Relaxed structures: PtTe5

In PtTe5, a fraction x of the Pt atoms was replaced by Ni. Every composition used one cell of 12 atoms with 2 of these sites, and the atoms and the lattice relaxed.

PtTe5 (P2/m), relaxed in SOGGA (VASP):
{"group": "P2/m", "cell": {"a": 5.022, "b": 4.093, "c": 8.02, "beta": 91.29}, "sites": [["Pt", "1a", 0, 0, 0], ["Te", "1f", 0, 0.5, 0.5], ["Te", "2m", 0.2817, 0, 0.2867], ["Te", "2n", 0.2888, 0.5, 0.8756]]}

PtTe5 (P2/m), relaxed in LDA (VASP):
{"group": "P2/m", "cell": {"a": 5.053, "b": 4.099, "c": 8.012, "beta": 91.14}, "sites": [["Pt", "1a", 0, 0, 0], ["Te", "1f", 0, 0.5, 0.5], ["Te", "2m", 0.2798, 0, 0.287], ["Te", "2n", 0.2891, 0.5, 0.8761]]}

PtTe5 (P2/m), relaxed in HISS (our DFT code):
{"group": "P2/m", "cell": {"a": 5.154, "b": 4.088, "c": 8.426, "beta": 90.83}, "sites": [["Pt", "1a", 0, 0, 0], ["Te", "1f", 0, 0.5, 0.5], ["Te", "2m", 0.2392, 0, 0.2878], ["Te", "2n", 0.2895, 0.5, 0.8929]]}

NiPtTe10 (C2/m), relaxed in SOGGA (VASP):
{"group": "C2/m", "cell": {"a": 10.079, "b": 8.013, "c": 9.284, "beta": 121.05}, "sites": [["Ni", "2a", 0, 0, 0], ["Pt", "2b", 0, 0.5, 0], ["Te", "4f", 0.25, 0.25, 0.5], ["Te", "4i", 0.0004, 0.5, 0.2878], ["Te", "4i", 0.0016, 0, 0.7276], ["Te", "8j", 0.2031, 0.2432, 0.1225]]}

NiPtTe10 (C2/m), relaxed in LDA (VASP):
{"group": "C2/m", "cell": {"a": 10.114, "b": 8.037, "c": 9.317, "beta": 121.34}, "sites": [["Ni", "2a", 0, 0, 0], ["Pt", "2b", 0, 0.5, 0], ["Te", "4f", 0.25, 0.25, 0.5], ["Te", "4i", 0, 0, 0.7282], ["Te", "4i", 0.0018, 0.5, 0.2879], ["Te", "8j", 0.2026, 0.2431, 0.1214]]}

NiPtTe10 (C2/m), relaxed in HSE06 (our DFT code):
{"group": "C2/m", "cell": {"a": 10.288, "b": 8.108, "c": 9.784, "beta": 121.52}, "sites": [["Ni", "2a", 0, 0, 0], ["Pt", "2b", 0, 0.5, 0], ["Te", "4f", 0.25, 0.25, 0.5], ["Te", "4i", 0.2339, 0, 0.7163], ["Te", "4i", 0.2463, 0.5, 0.7271], ["Te", "8j", 0.0909, 0.2439, 0.8928]]}

NiPtTe10 (C2/m), relaxed in HISS (our DFT code):
{"group": "C2/m", "cell": {"a": 10.27, "b": 8.082, "c": 9.807, "beta": 121.57}, "sites": [["Ni", "2a", 0, 0, 0], ["Pt", "2b", 0, 0.5, 0], ["Te", "4f", 0.25, 0.25, 0.5], ["Te", "4i", 0.0206, 0.5, 0.2853], ["Te", "4i", 0.022, 0, 0.2744], ["Te", "8j", 0.1965, 0.2442, 0.1046]]}

NiTe5 (P2/m), relaxed in SOGGA (VASP):
{"group": "P2/m", "cell": {"a": 5.036, "b": 3.914, "c": 7.922, "beta": 92.08}, "sites": [["Ni", "1a", 0, 0, 0], ["Te", "1f", 0, 0.5, 0.5], ["Te", "2m", 0.2803, 0, 0.2724], ["Te", "2n", 0.2784, 0.5, 0.8797]]}

NiTe5 (P2/m), relaxed in HISS (our DFT code):
{"group": "P2/m", "cell": {"a": 5.103, "b": 3.983, "c": 8.343, "beta": 90.85}, "sites": [["Ni", "1a", 0, 0, 0], ["Te", "1f", 0, 0.5, 0.5], ["Te", "2m", 0.2318, 0, 0.7278], ["Te", "2n", 0.2857, 0.5, 0.1017]]}
